Monoclinic Ag7Pt from first principles

Ag7Pt was derived from Ag7Cu (C2/m) by replacing Cu by Pt.

r2SCAN: meta-GGA DFT, gave the structure
PBEsol: plane-wave DFT, relaxed for itself
SevenNet-0: machine-learned potential, relaxed for itself

Computing times, on virtual CPUs of a shared AMD EPYC server
Method | k-points | One run
r2SCAN | 13×13×4 | 84 s on 2 CPUs
PBEsol | 13×13×4 | 92 s on 1 CPU
r2SCAN+rVV10 | 13×13×4 | 54 s on 2 CPUs
HSE06 | 11×11×3 | 66 s on 8 CPUs
HISS | 11×11×3 | 63 s on 8 CPUs
SevenNet-0 | n/a | under 1 s on 1 CPU
One run is the wall time to compute the 8-atom cell from scratch, at fixed geometry with those k-points, plus any analysis of its bands, orbitals and charges, which differs between methods.

The density of states is a broadened average over interpolated bands, and can be 20% or more from the value at the Fermi level itself.

Property | r2SCAN | PBEsol | SevenNet-0
Formation energy (eV/atom) | −0.015 | −0.001 | 0.005
Volume per atom (Å³) | 16.94 | 16.37 | 17.70
Bulk modulus (GPa) | 118 | 135 | 104
Density of states at E_F (states/eV per atom) | 0.29 | 0.31 | n/a
Shear modulus (GPa) | 34 | 39 | 20
Debye temperature from elasticity (K) | 224 | 238 | 173
Highest phonon at Γ (cm⁻¹) | n/a | 185 | 162

It has no band gap in r2SCAN. It has none in HSE06 or HISS either.

At 0 K, PBEsol finds no imaginary vibration at the zone centre.

The crystal is monoclinic (C2/m). Its primitive cell in extended XYZ format, in Å:
8
Lattice="4.783 -1.4333 0.0323 4.783 1.4333 0.0323 -1.7794 0 9.8731" pbc="T T T"
Pt 0 0 0
Ag -0.89 0 4.937
Ag 1.714 0 3.714
Ag 6.073 0 6.223
Ag 0.873 0 8.677
Ag 6.913 0 1.261
Ag 4.312 0 2.451
Ag 3.475 0 7.487